Relaxed structures: Ba2LaCu2TlO7

A uniaxial stress strained Ba2LaCu2TlO7 along [001]. Positive strain is tensile. Indices refer to the conventional cell of the ordered crystal (Pmm2). The atoms and the rest of the lattice relaxed, so that the only stress is the imposed one.

Ba2LaCu2TlO7 (Pmm2), relaxed in r2SCAN (VASP):
{"group": "Pmm2", "cell": {"a": 3.905, "b": 12.644, "c": 3.934}, "sites": [["Ba", "2h", 0.5, 0.2041, 0.5033], ["Cu", "2g", 0, 0.3603, 0.0022], ["La", "1d", 0.5, 0.5, 0.5031], ["O", "1c", 0.5, 0, 0.388], ["O", "2g", 0, 0.1658, 0.9866], ["O", "2g", 0, 0.3748, 0.5022], ["O", "2h", 0.5, 0.3759, 0.004], ["Tl", "1a", 0, 0, 0.0616]]}

Ba2LaCu2TlO7 (Pmm2), -0.5% uniaxial strain along [001], relaxed in r2SCAN (VASP):
{"group": "Pmm2", "cell": {"a": 3.913, "b": 12.657, "c": 3.914}, "sites": [["Ba", "2h", 0.5, 0.204, 0.5031], ["Cu", "2g", 0, 0.3602, 0.0023], ["La", "1d", 0.5, 0.5, 0.5031], ["O", "1c", 0.5, 0, 0.3884], ["O", "2g", 0, 0.1655, 0.9866], ["O", "2g", 0, 0.3752, 0.5023], ["O", "2h", 0.5, 0.3754, 0.004], ["Tl", "1a", 0, 0, 0.0615]]}

Ba2LaCu2TlO7 (Pmm2), -0.5% uniaxial strain along [001], relaxed in PBEsol (VASP):
{"group": "Pmm2", "cell": {"a": 3.889, "b": 12.52, "c": 3.889}, "sites": [["Ba", "2h", 0.5, 0.2048, 0.5027], ["Cu", "2g", 0, 0.3587, 0.0026], ["La", "1d", 0.5, 0.5, 0.5036], ["O", "1c", 0.5, 0, 0.3893], ["O", "2g", 0, 0.168, 0.9853], ["O", "2g", 0, 0.3748, 0.5026], ["O", "2h", 0.5, 0.3751, 0.0046], ["Tl", "1a", 0, 0, 0.0612]]}

Ba2LaCu2TlO7 (Pmm2), +0.5% uniaxial strain along [001], relaxed in r2SCAN (VASP):
{"group": "Pmm2", "cell": {"a": 3.897, "b": 12.629, "c": 3.953}, "sites": [["Ba", "2h", 0.5, 0.2041, 0.5036], ["Cu", "2g", 0, 0.3601, 0.0023], ["La", "1d", 0.5, 0.5, 0.5031], ["O", "1c", 0.5, 0, 0.3874], ["O", "2g", 0, 0.1659, 0.9865], ["O", "2g", 0, 0.3744, 0.5022], ["O", "2h", 0.5, 0.3762, 0.004], ["Tl", "1a", 0, 0, 0.0618]]}

Ba2LaCu2TlO7 (Pmm2), +0.5% uniaxial strain along [001], relaxed in PBEsol (VASP):
{"group": "Pmm2", "cell": {"a": 3.872, "b": 12.492, "c": 3.928}, "sites": [["Ba", "2h", 0.5, 0.2048, 0.5031], ["Cu", "2g", 0, 0.3585, 0.0027], ["La", "1d", 0.5, 0.5, 0.5036], ["O", "1c", 0.5, 0, 0.3881], ["O", "2g", 0, 0.1683, 0.9851], ["O", "2g", 0, 0.3739, 0.5026], ["O", "2h", 0.5, 0.376, 0.0047], ["Tl", "1a", 0, 0, 0.0615]]}

Ba2LaCu2TlO7 (Pmm2), +1% uniaxial strain along [001], relaxed in r2SCAN (VASP):
{"group": "Pmm2", "cell": {"a": 3.889, "b": 12.616, "c": 3.973}, "sites": [["Ba", "2h", 0.5, 0.2041, 0.5038], ["Cu", "2g", 0, 0.3601, 0.0022], ["La", "1d", 0.5, 0.5, 0.5031], ["O", "1c", 0.5, 0, 0.3869], ["O", "2g", 0, 0.1661, 0.9865], ["O", "2g", 0, 0.3741, 0.5022], ["O", "2h", 0.5, 0.3766, 0.004], ["Tl", "1a", 0, 0, 0.062]]}

Ba2LaCu2TlO7 (Pmm2), +1% uniaxial strain along [001], relaxed in PBEsol (VASP):
{"group": "Pmm2", "cell": {"a": 3.864, "b": 12.479, "c": 3.948}, "sites": [["Ba", "2h", 0.5, 0.2048, 0.5034], ["Cu", "2g", 0, 0.3583, 0.0027], ["La", "1d", 0.5, 0.5, 0.5036], ["O", "1c", 0.5, 0, 0.3875], ["O", "2g", 0, 0.1685, 0.985], ["O", "2g", 0, 0.3735, 0.5026], ["O", "2h", 0.5, 0.3764, 0.0047], ["Tl", "1a", 0, 0, 0.0616]]}

Ba2LaCu2TlO7 (Pmm2), +1% uniaxial strain along [001], other dimensions held, relaxed in r2SCAN (VASP):
{"group": "Pmm2", "cell": {"a": 3.905, "b": 12.642, "c": 3.973}, "sites": [["Ba", "2h", 0.5, 0.204, 0.5039], ["Cu", "2g", 0, 0.3602, 0.0024], ["La", "1d", 0.5, 0.5, 0.5032], ["O", "1c", 0.5, 0, 0.3851], ["O", "2g", 0, 0.1658, 0.9864], ["O", "2g", 0, 0.3745, 0.5024], ["O", "2h", 0.5, 0.3765, 0.0042], ["Tl", "1a", 0, 0, 0.0628]]}

Ba2LaCu2TlO7 (Pmm2), +1% uniaxial strain along [001], other dimensions held, relaxed in PBEsol (VASP):
{"group": "Pmm2", "cell": {"a": 3.881, "b": 12.5, "c": 3.948}, "sites": [["Ba", "2h", 0.5, 0.2048, 0.5035], ["Cu", "2g", 0, 0.3586, 0.0029], ["La", "1d", 0.5, 0.5, 0.5038], ["O", "1c", 0.5, 0, 0.3855], ["O", "2g", 0, 0.1683, 0.9848], ["O", "2g", 0, 0.374, 0.5028], ["O", "2h", 0.5, 0.3763, 0.0049], ["Tl", "1a", 0, 0, 0.0624]]}
